Relaxed structures: Ga4TeSeS2

One point defect at a time was put into Ga4TeSeS2: Se vacancy; S-on-Se antisite. The perfect cell has 32 atoms. Its lattice was held, and the atoms relaxed.

Ga4TeSeS2 (R3m), relaxed in PBE+D3(BJ) (VASP):
{"group": "R3m", "cell": {"a": 3.767, "c": 47.08}, "sites": [["Ga", "3a", 0, 0, 0.4465], ["Ga", "3a", 0, 0, 0.4985], ["Ga", "3a", 0, 0, 0.9426], ["Ga", "3a", 0, 0, 0.9943], ["S", "3a", 0, 0, 0.0916], ["S", "3a", 0, 0, 0.5877], ["Se", "3a", 0, 0, 0.19], ["Te", "3a", 0, 0, 0.6911]]}

Ga4TeSeS2 (R3m), relaxed in LDA (CP2K):
{"group": "R3m", "cell": {"a": 3.725, "c": 46.651}, "sites": [["Ga", "3a", 0, 0, 0.4468], ["Ga", "3a", 0, 0, 0.4986], ["Ga", "3a", 0, 0, 0.9425], ["Ga", "3a", 0, 0, 0.994], ["S", "3a", 0, 0, 0.092], ["S", "3a", 0, 0, 0.5877], ["Se", "3a", 0, 0, 0.1901], ["Te", "3a", 0, 0, 0.6907]]}

A neutral Se vacancy in Ga4TeSeS2 (R3m), 32-atom cell, spin-polarized, relaxed in PBE+D3(BJ) (VASP):
{"group": "R3m", "cell": {"a": 7.534, "c": 47.08}, "sites": [["Ga", "3a", 0, 0, 0.0064], ["Ga", "3a", 0, 0, 0.0584], ["Ga", "3a", 0, 0, 0.5004], ["Ga", "3a", 0, 0, 0.5524], ["Ga", "9b", 0.0002, 0.5001, 0.0061], ["Ga", "9b", 0.0003, 0.5001, 0.0579], ["Ga", "9b", 0.0045, 0.5022, 0.5533], ["Ga", "9b", 0.0288, 0.5144, 0.5005], ["S", "3a", 0, 0, 0.4126], ["S", "3a", 0, 0, 0.9095], ["S", "9b", 0.0018, 0.5009, 0.4129], ["S", "9b", 0.1671, 0.3341, 0.2409], ["Se", "9b", 0.0028, 0.5014, 0.81], ["Te", "3a", 0, 0, 0.309], ["Te", "9b", 0.1669, 0.3337, 0.6425]]}

A neutral Se vacancy in Ga4TeSeS2 (R3m), 32-atom cell, spin-polarized, relaxed in LDA (CP2K):
{"group": "R3m", "cell": {"a": 7.449, "c": 46.651}, "sites": [["Ga", "3a", 0, 0, 0.0003], ["Ga", "3a", 0, 0, 0.0521], ["Ga", "3a", 0, 0, 0.5067], ["Ga", "3a", 0, 0, 0.5584], ["Ga", "9b", 0.0003, 0.5002, 0.5064], ["Ga", "9b", 0.0005, 0.5002, 0.558], ["Ga", "9b", 0.0035, 0.5017, 0.0529], ["Ga", "9b", 0.0237, 0.5119, 0.0005], ["S", "3a", 0, 0, 0.4088], ["S", "3a", 0, 0, 0.9128], ["S", "9b", 0.0015, 0.5007, 0.9129], ["S", "9b", 0.1672, 0.3345, 0.7406], ["Se", "9b", 0.0026, 0.5013, 0.3099], ["Te", "3a", 0, 0, 0.8094], ["Te", "9b", 0.1668, 0.3337, 0.143]]}

A neutral S-on-Se antisite in Ga4TeSeS2 (R3m), 32-atom cell, relaxed in PBE+D3(BJ) (VASP):
{"group": "R3m", "cell": {"a": 7.534, "c": 47.08}, "sites": [["Ga", "3a", 0, 0, 0.0059], ["Ga", "3a", 0, 0, 0.0577], ["Ga", "3a", 0, 0, 0.5013], ["Ga", "3a", 0, 0, 0.5533], ["Ga", "9b", 0.001, 0.5005, 0.5533], ["Ga", "9b", 0.005, 0.5025, 0.5012], ["Ga", "9b", 0.1668, 0.3335, 0.3391], ["Ga", "9b", 0.1668, 0.3337, 0.3909], ["S", "3a", 0, 0, 0.4122], ["S", "3a", 0, 0, 0.8129], ["S", "3a", 0, 0, 0.9084], ["S", "9b", 0.0004, 0.5002, 0.908], ["S", "9b", 0.0005, 0.5002, 0.4124], ["Se", "9b", 0.1668, 0.3336, 0.143], ["Te", "3a", 0, 0, 0.3089], ["Te", "9b", 0.1668, 0.3335, 0.6422]]}

A neutral S-on-Se antisite in Ga4TeSeS2 (R3m), 32-atom cell, relaxed in LDA (CP2K):
{"group": "R3m", "cell": {"a": 7.449, "c": 46.651}, "sites": [["Ga", "3a", 0, 0, 0.001], ["Ga", "3a", 0, 0, 0.0528], ["Ga", "3a", 0, 0, 0.5063], ["Ga", "3a", 0, 0, 0.5578], ["Ga", "9b", 0.0009, 0.5005, 0.0527], ["Ga", "9b", 0.0051, 0.5025, 0.0009], ["Ga", "9b", 0.1668, 0.3335, 0.8395], ["Ga", "9b", 0.1668, 0.3337, 0.891], ["S", "3a", 0, 0, 0.3127], ["S", "3a", 0, 0, 0.4079], ["S", "3a", 0, 0, 0.9124], ["S", "9b", 0.0004, 0.5002, 0.9126], ["S", "9b", 0.0004, 0.5002, 0.4075], ["Se", "9b", 0.1668, 0.3335, 0.6429], ["Te", "3a", 0, 0, 0.8096], ["Te", "9b", 0.1667, 0.3335, 0.1428]]}
